Computed properties of Ba2PtPdSn4 (Amm2)

The starting structure is a calculated one from the Open Quantum Materials Database.

VASP relaxed the cell in r2SCAN, with PBE PAW potentials (Pd, Sn_d, Ba_sv_GW, Pt), a 520 eV cutoff, Gaussian smearing of 0.1 eV. A copy was also relaxed with PBEsol (VASP) and the machine-learned potential MACE-MPA-0.

Computing times, on virtual CPUs of a shared Intel Xeon server
Method | k-points | One run
r2SCAN (VASP) | 5×9×9 | not given
r2SCAN (GPAW) | 5×9×9 | 9.3 min on 8 CPUs
PBEsol (VASP) | 5×9×9 | not given
MS-B86bl (VASP) | 5×9×9 | not given
r2SCAN+rVV10 (VASP) | 5×9×9 | not given
MACE-MPA-0 | n/a | under 1 s on 1 CPU
PBEsol+DMFT (w2dynamics) | 8×8×4 | not given
One run is the wall time to compute the 8-atom cell from scratch, at fixed geometry with those k-points, plus any analysis of its bands, orbitals and charges, which differs between methods. DMFT's k-points and times are for primitive cells, which can have fewer atoms, and one run covers its bands and all the iterations of its loop.

The density of states is a broadened average over interpolated bands, and can be 20% or more from the value at the Fermi level itself.

Property | Method and value
Formation energy (eV/atom) | r2SCAN gives −0.785, PBEsol gives −0.775, MACE-MPA-0 gives −0.716
Volume per atom (Å³) | r2SCAN gives 27.67, PBEsol gives 26.52, MACE-MPA-0 gives 28.08
Bulk modulus (GPa) | MACE-MPA-0 gives 42
Density of states at E_F (states/eV per atom) | r2SCAN gives 0.35, PBEsol gives 0.36

It has no band gap in r2SCAN. Dynamical mean-field theory (PBEsol+DMFT in w2dynamics; U = 5.1 eV and J = 0.7 eV on Pd d) describes the paramagnet at 600 K. Such results depend on U and J. The paramagnet is a Fermi liquid. It has a mass enhancement of 1.0 and no large unscreened d moment.

At 0 K, MACE-MPA-0 finds no imaginary vibration in a supercell of 64 atoms.

Orthorhombic, Amm2 (No. 38), with a = 7.745 Å, b = 4.446 Å, c = 12.853 Å
Pd 2a (0, 0, 0.2751)
Sn 4c (0.197, 0, 0.7223), 4c (0.303, 0, 0.3920)
Ba 2a (0, 0, 0.0029), 2b (1/2, 0, 0.1133)
Pt 2b (1/2, 0, 0.8419)